Relaxed structures: Pb2GeSn

The amount of Sb in Pb2GeSn was varied, by putting it in place of one Ge atom in cells of 28 and 16 atoms. In each cell the atoms and the lattice relaxed.

Pb2GeSn (R3m), relaxed in r2SCAN (VASP):
{"group": "R3m", "cell": {"a": 4.627, "c": 22.848}, "sites": [["Ge", "3a", 0, 0, 0.75], ["Pb", "3a", 0, 0, 0.3792], ["Pb", "3a", 0, 0, 0.8699], ["Sn", "3a", 0, 0, 0.2509]]}

Pb2GeSn (R3m), relaxed in rSCAN (VASP):
{"group": "R3m", "cell": {"a": 4.64, "c": 22.892}, "sites": [["Ge", "3a", 0, 0, 0.7499], ["Pb", "3a", 0, 0, 0.3791], ["Pb", "3a", 0, 0, 0.8701], ["Sn", "3a", 0, 0, 0.2508]]}

Sb substituting for Ge in Pb2GeSn (R3m), 14.3% Sb, relaxed in r2SCAN (VASP):
{"group": "R3", "cell": {"a": 12.341, "c": 22.91}, "sites": [["Ge", "9b", 0.0436, 0.8091, 0.2747], ["Ge", "9b", 0.1452, 0.4327, 0.6072], ["Pb", "3a", 0, 0, 0.2362], ["Pb", "3a", 0, 0, 0.7353], ["Pb", "9b", 0.0468, 0.8086, 0.9028], ["Pb", "9b", 0.0488, 0.8099, 0.3944], ["Pb", "9b", 0.1305, 0.4124, 0.2342], ["Pb", "9b", 0.1431, 0.4305, 0.727], ["Sb", "3a", 0, 0, 0.6069], ["Sn", "3a", 0, 0, 0.1079], ["Sn", "9b", 0.0501, 0.8071, 0.7747], ["Sn", "9b", 0.1435, 0.4282, 0.1063]]}

Sb substituting for Ge in Pb2GeSn (R3m), 14.3% Sb, relaxed in PBEsol (VASP):
{"group": "R3", "cell": {"a": 12.278, "c": 22.798}, "sites": [["Ge", "9b", 0.0459, 0.2339, 0.0597], ["Ge", "9b", 0.1421, 0.7097, 0.392], ["Pb", "3a", 0, 0, 0.2652], ["Pb", "3a", 0, 0, 0.7635], ["Pb", "9b", 0.0452, 0.2357, 0.9398], ["Pb", "9b", 0.0516, 0.2545, 0.4322], ["Pb", "9b", 0.1422, 0.7136, 0.7641], ["Pb", "9b", 0.1434, 0.7158, 0.2722], ["Sb", "3a", 0, 0, 0.3936], ["Sn", "3a", 0, 0, 0.8917], ["Sn", "9b", 0.0489, 0.2383, 0.56], ["Sn", "9b", 0.1408, 0.7174, 0.892]]}

Sb substituting for Ge in Pb2GeSn (R3m), 14.3% Sb, relaxed in rSCAN (VASP):
{"group": "R3", "cell": {"a": 12.37, "c": 22.98}, "sites": [["Ge", "9b", 0.0458, 0.2342, 0.0594], ["Ge", "9b", 0.1425, 0.7103, 0.3919], ["Pb", "3a", 0, 0, 0.2647], ["Pb", "3a", 0, 0, 0.764], ["Pb", "9b", 0.0461, 0.2363, 0.9395], ["Pb", "9b", 0.0514, 0.254, 0.4328], ["Pb", "9b", 0.142, 0.7134, 0.764], ["Pb", "9b", 0.1431, 0.7154, 0.2721], ["Sb", "3a", 0, 0, 0.3931], ["Sn", "3a", 0, 0, 0.8922], ["Sn", "9b", 0.0485, 0.2384, 0.5605], ["Sn", "9b", 0.1406, 0.7167, 0.8919]]}

Sb substituting for Ge in Pb2GeSn (R3m), 25% Sb, relaxed in r2SCAN (VASP):
{"group": "R3m", "cell": {"a": 9.405, "c": 22.885}, "sites": [["Ge", "9b", 0.0025, 0.5013, 0.2497], ["Pb", "3a", 0, 0, 0.121], ["Pb", "3a", 0, 0, 0.6199], ["Pb", "9b", 0.0175, 0.5088, 0.623], ["Pb", "9b", 0.169, 0.3379, 0.4629], ["Sb", "3a", 0, 0, 0.2495], ["Sn", "3a", 0, 0, 0.7484], ["Sn", "9b", 0.17, 0.34, 0.0846]]}

Sb substituting for Ge in Pb2GeSn (R3m), 25% Sb, relaxed in PBEsol (VASP):
{"group": "R3m", "cell": {"a": 9.355, "c": 22.75}, "sites": [["Ge", "9b", 0.1673, 0.3347, 0.083], ["Pb", "3a", 0, 0, 0.3812], ["Pb", "3a", 0, 0, 0.8805], ["Pb", "9b", 0.0063, 0.5032, 0.87], ["Pb", "9b", 0.1746, 0.3491, 0.71], ["Sb", "3a", 0, 0, 0.7516], ["Sn", "3a", 0, 0, 0.2528], ["Sn", "9b", 0.0086, 0.5043, 0.2484]]}

Sb substituting for Ge in Pb2GeSn (R3m), 25% Sb, relaxed in rSCAN (VASP):
{"group": "R3m", "cell": {"a": 9.431, "c": 22.934}, "sites": [["Ge", "9b", 0.1681, 0.3361, 0.0836], ["Pb", "3a", 0, 0, 0.3796], ["Pb", "3a", 0, 0, 0.8791], ["Pb", "9b", 0.0041, 0.5021, 0.8707], ["Pb", "9b", 0.1754, 0.3508, 0.7102], ["Sb", "3a", 0, 0, 0.7504], ["Sn", "3a", 0, 0, 0.2512], ["Sn", "9b", 0.0064, 0.5032, 0.2487]]}
